Crystal record: Pb5ZnSTe5 (P3m1)

This crystal was modelled from Cd5ZnSTe5 (P3m1; itself made from CdTe by substitution) by replacing Cd by Pb.

How was it computed?
The geometry is from r2SCAN (our DFT code, 500 eV cutoff) under symmetry constraints. Single-point runs followed with the hybrid HSE06 (our DFT code). Values from PBEsol (GPAW) follow a separate relaxation.

Computing times, on virtual CPUs of a shared AMD EPYC server
Method | k-points | One run
r2SCAN (our DFT code) | 7×7×1 | 85 s on 1 CPU
r2SCAN (VASP) | 7×7×1 | not given
PBEsol (GPAW) | 7×7×1 | not given
r2SCAN+SOC (our DFT code) | 7×7×1 | 64 s on 4 CPUs
r2SCAN-L (VASP) | 7×7×1 | not given
r2SCANh (VASP) | 4×4×1 | not given
HSE06 (our DFT code) | 4×4×1 | 85 s on 2 CPUs
HSE06 (VASP) | 4×4×1 | not given
One run is the wall time to compute the 12-atom cell from scratch, at fixed geometry with those k-points, plus any analysis of its bands, orbitals and charges, which differs between methods. Semilocal runs correct the energies, forces and stresses of HSE06 (our DFT code) and HSE06 (VASP) for a coarse k-mesh, and a single run's time leaves them out.

The cell's proportions changed by 32% as it relaxed. A machine-learned potential finds that this structure, once disturbed, distorts and gains at least 90 meV per atom. Spin-orbit coupling is left out of the properties listed below, though the crystal holds Pb and Te. The formation energy's elemental references include the S8 molecule. The HSE06 k-mesh is coarse, which can put its gap about 0.1 eV off.

Where are the atoms?
The crystal is trigonal (P3m1). Its primitive cell in POSCAR format:
Pb5ZnSTe5
1.0
4.3744 0 0
-2.1872 3.7883 0
0 0 29.4556
S Zn Pb Te
1 1 5 5
Direct
0.6667 0.3333 0.6111
0.3333 0.6667 0.3434
0.3333 0.6667 0.0103
0.6667 0.3333 0.1918
0.6667 0.3333 0.4955
0.3333 0.6667 0.651
0.6667 0.3333 0.8289
0.3333 0.6667 0.1349
0.6667 0.3333 0.3185
0.3333 0.6667 0.4389
0.3333 0.6667 0.7722
0.6667 0.3333 0.9537

What is known of its stability?
At 0 K, the machine-learned potential PET-OMat-S+D3(BJ) finds a vibration that is very soft or unstable.

What does the calculation predict?
Band gap (eV): r2SCAN gives 0.74, HSE06 gives 0.97, PBEsol gives 0.41
Formation energy (eV/atom): r2SCAN gives −0.369, PBEsol gives −0.195
Volume per atom (Å³): r2SCAN gives 40.68, PBEsol gives 38.67
Harmonic-mean electron mass (m_e): r2SCAN gives 0.453, HSE06 gives 0.438, PBEsol gives 0.398

In r2SCAN the gap is indirect; the valence edge is mainly Te p; the conduction edge is mainly Pb p.